Tetragonal Ca2VGeO6 from first principles

Ca2VGeO6 was modelled from Ca2TiSiO6 (Fm-3m) by rearranging the Si and Ti atoms into a pattern of space group P4/mmm, then replacing Si by Ge, then replacing Ti by V.

Method
PBEsol: plane-wave DFT (VASP), gave the structure
CHGNet 0.3.0: machine-learned potential, relaxed for itself

Computing times, on virtual CPUs of a shared server
Method | k-points | One run
PBEsol (VASP) | 9×9×5 | 3.6 min on 2 CPUs
CHGNet 0.3.0 | n/a | under 1 s on 1 CPU
One run is the wall time to compute the 10-atom cell from scratch, at fixed geometry with those k-points, plus any analysis of its bands, orbitals and charges, which differs between methods.

A machine-learned potential finds that this structure, once disturbed, distorts and gains at least 64 meV per atom. PBEsol often misses the gap of magnetic compounds like this one. Bulk Ca2VGeO6 was computed with parallel spins. At its relaxed geometry under PBEsol, one antiparallel start ends about 90 meV per magnetic atom higher, and no other order was tried.

Structure
The crystal is tetragonal (P4/mmm). Its primitive cell in extended XYZ format, in Å:
10
Lattice="2.6482 0 2.6482 -2.6482 0 2.6482 0 -7.5582 0" pbc="T T T"
O -1.27 -3.779 1.27
O -1.27 0 1.27
O -2.594 -5.703 2.594
O -2.594 -1.855 2.594
O -1.27 -3.779 3.918
O -1.27 0 3.918
Ge -2.594 0 2.594
V -2.594 -3.779 2.594
Ca 0.054 -1.865 2.594
Ca 0.054 -5.693 2.594

Stability
At 0 K, CHGNet 0.3.0 finds it unstable, with imaginary vibration at the zone centre (down to 54i cm⁻¹).

Properties
Property | Method and value
Formation energy (eV/atom) | PBEsol gives −2.579
Spin moment per atom (μB) | PBEsol gives 0.08
Volume per atom (Å³) | PBEsol gives 10.60, CHGNet 0.3.0 gives 11.16
Bulk modulus (GPa) | CHGNet 0.3.0 gives 174

It has no band gap in PBEsol, and the states at the Fermi level are mainly V d.